Relaxed structures: Ba2AuP

Films of Ba2AuP with (110) faces were cut to different thicknesses. Each has the bulk's composition, and bare surfaces. Indices refer to the conventional cell of the ordered crystal (Fm-3m). The in-plane lattice was held at the bulk's, and all atoms relaxed.

Ba2AuP (Fm-3m), relaxed in HSE06:
{"group": "Fm-3m", "cell": {"a": 7.885}, "sites": [["Au", "4a", 0, 0, 0], ["Ba", "8c", 0.25, 0.25, 0.25], ["P", "4b", 0, 0, 0.5]]}

Ba2AuP (Fm-3m), relaxed in r2SCAN+D3(BJ)-ATM+SOC:
{"group": "Fm-3m", "cell": {"a": 7.832}, "sites": [["Au", "4a", 0, 0, 0], ["Ba", "8c", 0.25, 0.25, 0.25], ["P", "4b", 0, 0, 0.5]]}

The (110) surface of Ba2AuP (Fm-3m), 8.3 Å film, relaxed in HSE06:
12
Lattice="5.5755 0 0 0 7.8849 0 0 0 18.5006" pbc="T T F"
Au 2.788 3.942 6.328
Ba 0 1.891 6.528
Ba 0 5.994 6.528
P 2.788 0 6.666
Au 0 0 9.25
Ba 2.788 2.017 9.25
P 0 3.942 9.25
Ba 2.788 5.868 9.25
P 2.788 0 11.835
Ba 0 1.891 11.973
Ba 0 5.994 11.973
Au 2.788 3.942 12.172

The (110) surface of Ba2AuP (Fm-3m), 8.3 Å film, relaxed in PBEsol:
12
Lattice="5.47 0 0 0 7.7358 0 0 0 18.5006" pbc="T T F"
Au 2.735 3.868 6.528
Ba 0 1.875 6.564
Ba 0 5.861 6.564
P 2.735 0 6.673
Au 0 0 9.25
Ba 2.735 1.97 9.25
P 0 3.868 9.25
Ba 2.735 5.765 9.25
P 2.735 0 11.827
Ba 0 1.875 11.937
Ba 0 5.861 11.937
Au 2.735 3.868 11.972

The (110) surface of Ba2AuP (Fm-3m), 8.3 Å film, relaxed in r2SCAN:
12
Lattice="5.5733 0 0 0 7.8818 0 0 0 18.5006" pbc="T T F"
Au 2.787 3.941 6.416
Ba 0 1.9 6.522
Ba 0 5.982 6.522
P 2.787 0 6.639
Au 0 0 9.25
Ba 2.787 2.008 9.25
P 0 3.941 9.25
Ba 2.787 5.874 9.25
P 2.787 0 11.861
Ba 0 1.9 11.979
Ba 0 5.982 11.979
Au 2.787 3.941 12.084

The (110) surface of Ba2AuP (Fm-3m), 8.3 Å film, relaxed in r2SCAN+D3(BJ)-ATM+SOC:
12
Lattice="5.5381 0 0 0 7.8321 0 0 0 18.5006" pbc="T T F"
Ba 0 1.892 6.521
Au 2.769 3.916 6.452
Ba 0 5.94 6.521
P 2.769 0 6.634
Au 0 0 9.25
Ba 2.769 1.991 9.25
P 0 3.916 9.25
Ba 2.769 5.841 9.25
P 2.769 0 11.867
Ba 0 1.892 11.98
Au 2.769 3.916 12.049
Ba 0 5.94 11.98

The (110) surface of Ba2AuP (Fm-3m), 11.0 Å film, relaxed in HSE06:
16
Lattice="5.5755 0 0 0 7.8849 0 0 0 21.2509" pbc="T T F"
Au 2.788 3.942 6.351
Ba 0 1.901 6.479
Ba 0 5.983 6.479
P 2.788 0 6.706
P 0 3.942 9.081
Au 0 0 9.164
Ba 2.788 1.999 9.254
Ba 2.788 5.886 9.254
Ba 0 1.943 11.997
Ba 0 5.941 11.997
Au 2.788 3.942 12.087
P 2.788 0 12.17
P 0 3.942 14.545
Ba 2.788 2.041 14.772
Ba 2.788 5.844 14.772
Au 0 0 14.9

The (110) surface of Ba2AuP (Fm-3m), 11.0 Å film, relaxed in PBEsol:
16
Lattice="5.47 0 0 0 7.7358 0 0 0 21.2509" pbc="T T F"
Ba 0 1.884 6.528
Ba 0 5.851 6.528
Au 2.735 3.868 6.614
P 2.735 0 6.756
Au 0 0 9.14
P 0 3.868 9.107
Ba 2.735 1.95 9.313
Ba 2.735 5.786 9.313
Ba 0 1.918 11.938
Ba 0 5.818 11.938
P 2.735 0 12.144
Au 2.735 3.868 12.111
P 0 3.868 14.495
Au 0 0 14.637
Ba 2.735 1.984 14.723
Ba 2.735 5.752 14.723

The (110) surface of Ba2AuP (Fm-3m), 11.0 Å film, relaxed in r2SCAN:
16
Lattice="5.5733 0 0 0 7.8818 0 0 0 21.2509" pbc="T T F"
Au 2.787 3.941 6.442
Ba 0 1.909 6.473
Ba 0 5.973 6.473
P 2.787 0 6.686
P 0 3.941 9.085
Au 0 0 9.162
Ba 2.787 1.991 9.264
Ba 2.787 5.891 9.264
Ba 0 1.95 11.987
Ba 0 5.932 11.987
Au 2.787 3.941 12.089
P 2.787 0 12.166
P 0 3.941 14.565
Au 0 0 14.809
Ba 2.787 2.032 14.778
Ba 2.787 5.85 14.778

The (110) surface of Ba2AuP (Fm-3m), 11.0 Å film, relaxed in r2SCAN+D3(BJ)-ATM+SOC:
16
Lattice="5.5381 0 0 0 7.8321 0 0 0 21.2509" pbc="T T F"
Ba 0 1.903 6.475
Au 2.769 3.916 6.496
Ba 0 5.929 6.475
P 2.769 0 6.697
P 0 3.916 9.089
Au 0 0 9.152
Ba 2.769 1.976 9.283
Ba 2.769 5.857 9.283
Ba 0 1.94 11.968
Ba 0 5.892 11.968
Au 2.769 3.916 12.099
P 2.769 0 12.162
P 0 3.916 14.554
Au 0 0 14.755
Ba 2.769 2.013 14.776
Ba 2.769 5.819 14.776

The (110) surface of Ba2AuP (Fm-3m), 13.8 Å film, relaxed in HSE06:
20
Lattice="5.5755 0 0 0 7.8849 0 0 0 24.0013" pbc="T T F"
Au 2.788 3.942 6.319
Ba 0 1.893 6.476
Ba 0 5.992 6.476
P 2.788 0 6.651
P 0 3.942 9.119
Au 0 0 9.196
Ba 2.788 1.992 9.214
Ba 2.788 5.893 9.214
P 2.788 0 12.001
Ba 0 1.963 12.001
Au 2.788 3.942 12.001
Ba 0 5.922 12.001
Au 0 0 14.806
Ba 2.788 1.992 14.787
Ba 2.788 5.893 14.787
P 0 3.942 14.882
P 2.788 0 17.351
Ba 0 1.893 17.525
Ba 0 5.992 17.525
Au 2.788 3.942 17.682

The (110) surface of Ba2AuP (Fm-3m), 13.8 Å film, relaxed in PBEsol:
20
Lattice="5.47 0 0 0 7.7358 0 0 0 24.0013" pbc="T T F"
Ba 0 1.875 6.559
Au 2.735 3.868 6.584
Ba 0 5.861 6.559
P 2.735 0 6.713
Au 0 0 9.217
P 0 3.868 9.179
Ba 2.735 1.949 9.28
Ba 2.735 5.787 9.28
P 2.735 0 12.001
Ba 0 1.931 12.001
Au 2.735 3.868 12.001
Ba 0 5.804 12.001
Ba 2.735 1.949 14.721
Ba 2.735 5.787 14.721
Au 0 0 14.784
P 0 3.868 14.822
P 2.735 0 17.288
Ba 0 1.875 17.443
Au 2.735 3.868 17.417
Ba 0 5.861 17.443

The (110) surface of Ba2AuP (Fm-3m), 13.8 Å film, relaxed in r2SCAN:
20
Lattice="5.5733 0 0 0 7.8818 0 0 0 24.0013" pbc="T T F"
Au 2.787 3.941 6.406
Ba 0 1.901 6.471
Ba 0 5.98 6.471
P 2.787 0 6.629
P 0 3.941 9.125
Au 0 0 9.191
Ba 2.787 1.987 9.22
Ba 2.787 5.895 9.22
P 2.787 0 12.001
Ba 0 1.965 12.001
Au 2.787 3.941 12.001
Ba 0 5.917 12.001
Au 0 0 14.811
Ba 2.787 1.987 14.781
Ba 2.787 5.895 14.781
P 0 3.941 14.876
P 2.787 0 17.373
Ba 0 1.901 17.53
Ba 0 5.98 17.53
Au 2.787 3.941 17.595

The (110) surface of Ba2AuP (Fm-3m), 13.8 Å film, relaxed in r2SCAN+D3(BJ)-ATM+SOC:
20
Lattice="5.5381 0 0 0 7.8321 0 0 0 24.0013" pbc="T T F"
Ba 0 1.894 6.484
Au 2.769 3.916 6.462
Ba 0 5.938 6.484
P 2.769 0 6.641
P 0 3.916 9.142
Au 0 0 9.198
Ba 2.769 1.972 9.24
Ba 2.769 5.861 9.24
P 2.769 0 12.001
Ba 0 1.953 12.001
Au 2.769 3.916 12.001
Ba 0 5.879 12.001
Au 0 0 14.803
Ba 2.769 1.972 14.761
Ba 2.769 5.861 14.761
P 0 3.916 14.86
P 2.769 0 17.36
Ba 0 1.894 17.517
Au 2.769 3.916 17.539
Ba 0 5.938 17.517

The (110) surface of Ba2AuP (Fm-3m), 16.5 Å film, relaxed in HSE06:
24
Lattice="5.5755 0 0 0 7.8849 0 0 0 26.7516" pbc="T T F"
Au 2.788 3.942 6.306
Ba 0 1.897 6.45
Ba 0 5.988 6.45
P 2.788 0 6.651
P 0 3.942 9.073
Au 0 0 9.155
Ba 2.788 1.996 9.208
Ba 2.788 5.889 9.208
P 2.788 0 12.035
Ba 0 1.972 11.96
Au 2.788 3.942 12.035
Ba 0 5.913 11.96
Au 0 0 14.717
P 0 3.942 14.716
Ba 2.788 1.97 14.791
Ba 2.788 5.914 14.791
Ba 0 1.946 17.544
Ba 0 5.939 17.544
Au 2.788 3.942 17.596
P 2.788 0 17.679
P 0 3.942 20.101
Ba 2.788 2.046 20.302
Ba 2.788 5.839 20.302
Au 0 0 20.445

The (110) surface of Ba2AuP (Fm-3m), 16.5 Å film, relaxed in PBEsol:
24
Lattice="5.47 0 0 0 7.7358 0 0 0 26.7516" pbc="T T F"
Ba 0 1.88 6.552
Au 2.735 3.868 6.611
Ba 0 5.855 6.552
P 2.735 0 6.75
P 0 3.868 9.149
Au 0 0 9.186
Ba 2.735 1.952 9.311
Ba 2.735 5.784 9.311
Ba 0 1.938 11.969
Ba 0 5.798 11.969
P 2.735 0 12.072
Au 2.735 3.868 12.089
Au 0 0 14.663
P 0 3.868 14.68
Ba 2.735 1.93 14.782
Ba 2.735 5.806 14.782
Ba 0 1.916 17.44
Ba 0 5.82 17.44
P 2.735 0 17.602
Au 2.735 3.868 17.566
P 0 3.868 20.002
Au 0 0 20.141
Ba 2.735 1.987 20.2
Ba 2.735 5.748 20.2

The (110) surface of Ba2AuP (Fm-3m), 16.5 Å film, relaxed in r2SCAN:
24
Lattice="5.5733 0 0 0 7.8818 0 0 0 26.7516" pbc="T T F"
Ba 0 1.905 6.445
Au 2.787 3.941 6.396
Ba 0 5.977 6.445
P 2.787 0 6.631
P 0 3.941 9.079
Au 0 0 9.15
Ba 2.787 1.99 9.216
Ba 2.787 5.892 9.216
P 2.787 0 12.037
Ba 0 1.972 11.958
Au 2.787 3.941 12.034
Ba 0 5.91 11.958
Au 0 0 14.717
P 0 3.941 14.715
Ba 2.787 1.969 14.793
Ba 2.787 5.912 14.793
Ba 0 1.951 17.535
Ba 0 5.931 17.535
Au 2.787 3.941 17.601
P 2.787 0 17.673
P 0 3.941 20.121
Ba 2.787 2.036 20.307
Ba 2.787 5.846 20.307
Au 0 0 20.356

The (110) surface of Ba2AuP (Fm-3m), 16.5 Å film, relaxed in r2SCAN+D3(BJ)-ATM+SOC:
24
Lattice="5.5381 0 0 0 7.8321 0 0 0 26.7516" pbc="T T F"
Ba 0 1.899 6.464
Au 2.769 3.916 6.463
Ba 0 5.934 6.464
P 2.769 0 6.657
P 0 3.916 9.098
Au 0 0 9.159
Ba 2.769 1.975 9.249
Ba 2.769 5.857 9.249
Ba 0 1.96 11.96
Ba 0 5.872 11.96
P 2.769 0 12.052
Au 2.769 3.916 12.052
Au 0 0 14.7
P 0 3.916 14.699
Ba 2.769 1.956 14.792
Ba 2.769 5.876 14.792
Ba 0 1.941 17.502
Ba 0 5.891 17.502
Au 2.769 3.916 17.592
P 2.769 0 17.654
P 0 3.916 20.095
Au 0 0 20.289
Ba 2.769 2.018 20.287
Ba 2.769 5.815 20.287
